Sn2Si3Ge5C10 (C2)

Sn2Si3Ge5C10 was modelled from SnSi4C5 (I-4m2; itself made from SiC by substitution) by replacing 62.5% of the Si by Ge in an ordered pattern.

VASP relaxed the cell in r2SCAN, with PBE PAW potentials (C, Si, Ge_d, Sn_d), a 520 eV cutoff, Gaussian smearing of 0.02 eV. That geometry also served for the hybrid HSE06 (VASP). A copy was also relaxed with PBE (GPAW).

Computing times, on virtual CPUs of a shared server
Method | k-points | One run
r2SCAN (VASP) | 4×4×4 | not given
r2SCAN (GPAW) | 4×4×4 | 8.1 min on 8 CPUs
PBE (GPAW) | 4×4×4 | 2.2 min on 6 CPUs
mBJ (VASP) | 4×4×4 | not given
HSE06 (VASP) | 3×3×3 | not given
One run is the wall time to compute the 20-atom cell from scratch, at fixed geometry with those k-points, plus any analysis of its bands, orbitals and charges, which differs between methods.

The formation energy's elemental references include diamond-cubic C.

Method | Band gap (eV) | Formation energy (eV/atom) | Volume per atom (Å³) | Harmonic-mean electron mass (m_e)
r2SCAN | 1.54 | 0.253 | 12.18 | 0.349
HSE06 | 2.06 | n/a | n/a | n/a
PBE | 1.25 | 0.324 | 12.49 | n/a

In r2SCAN the gap is indirect; the valence edge is mainly C p. The tight-binding model GFN1-xTB disagrees on the harmonic-mean electron mass, giving 0.471 m_e.

At 0 K, the machine-learned potential MACE-MPA-0 finds no imaginary vibration in a supercell of 80 atoms. In r2SCAN it is unstable against its elements.

data_Sn2Si3Ge5C10
_symmetry_space_group_name_H-M 'C2'
_symmetry_Int_Tables_number 5
_cell_length_a 4.593
_cell_length_b 23.106
_cell_length_c 4.592
_cell_angle_alpha 90
_cell_angle_beta 90
_cell_angle_gamma 90
loop_
_atom_site_label
_atom_site_fract_x
_atom_site_fract_y
_atom_site_fract_z
C1 0.2421 0.252 0.2421
C2 0.2582 0.6574 0.2417
C3 0.2514 0.0591 0.2516
C4 0.2502 0.4401 0.2491
C5 0.2514 0.3414 0.7484
Ge1 0 0.1076 0.5
Ge2 0 0.6076 0
Ge3 0 0.8918 0.5
Ge4 0 0.3913 0
Si1 0 0.2969 0.5
Si2 0 0.7969 0
Ge5 0 0.7043 0.5
Si3 0 0.2044 0
Sn1 0 0.4993 0.5
Sn2 0 0.9999 0